Relaxed structures: KMgAs

In KMgAs, one Mg atom in 8 was replaced by Ga, Ag or Sb. All runs used one cell of 24 atoms, in which the atoms and the lattice relaxed.

Ga substituting for Mg in KMgAs (P63mc), 1 in 8, relaxed in PBEsol (VASP):
{"group": "P3m1", "cell": {"a": 8.876, "c": 11.314}, "sites": [["As", "1b", "1/3", "2/3", 0.2067], ["As", "1c", "2/3", "1/3", 0.6973], ["As", "3d", 0.1667, 0.3334, 0.7084], ["As", "3d", 0.3232, 0.1616, 0.2068], ["Ga", "1a", 0, 0, 0.2497], ["K", "1b", "1/3", "2/3", 0.5102], ["K", "1c", "2/3", "1/3", 0.9951], ["K", "3d", 0.1652, 0.3303, 0.0046], ["K", "3d", 0.3241, 0.1621, 0.507], ["Mg", "1a", 0, 0, 0.7331], ["Mg", "3d", 0.0025, 0.5012, 0.2316], ["Mg", "3d", 0.5006, 0.0011, 0.7312]]}

Ag substituting for Mg in KMgAs (P63mc), 1 in 8, spin-polarized, relaxed in PBEsol (VASP):
{"group": "P3m1", "cell": {"a": 8.902, "c": 11.233}, "sites": [["Ag", "1a", 0, 0, 0.2261], ["As", "1b", "1/3", "2/3", 0.2088], ["As", "1c", "2/3", "1/3", 0.6994], ["As", "3d", 0.1666, 0.3332, 0.7085], ["As", "3d", 0.3318, 0.1659, 0.2064], ["K", "1b", "1/3", "2/3", 0.5106], ["K", "1c", "2/3", "1/3", 0.0007], ["K", "3d", 0.164, 0.3279, 0.0086], ["K", "3d", 0.3238, 0.1619, 0.5049], ["Mg", "1a", 0, 0, 0.7337], ["Mg", "3d", 0.0003, 0.5002, 0.2349], ["Mg", "3d", 0.5006, 0.0013, 0.7307]]}

Sb substituting for Mg in KMgAs (P63mc), 1 in 8, spin-polarized, relaxed in PBEsol (VASP):
{"group": "P3m1", "cell": {"a": 8.942, "c": 11.259}, "sites": [["As", "1b", "1/3", "2/3", 0.2137], ["As", "1c", "2/3", "1/3", 0.6942], ["As", "3d", 0.1667, 0.3334, 0.7095], ["As", "3d", 0.3425, 0.1713, 0.1971], ["K", "1b", "1/3", "2/3", 0.5139], ["K", "1c", "2/3", "1/3", 0.9907], ["K", "3d", 0.1625, 0.325, 0.0079], ["K", "3d", 0.3235, 0.1617, 0.5047], ["Mg", "1a", 0, 0, 0.731], ["Mg", "3d", 0.003, 0.5015, 0.2354], ["Mg", "3d", 0.5008, 0.0016, 0.7294], ["Sb", "1a", 0, 0, 0.2655]]}
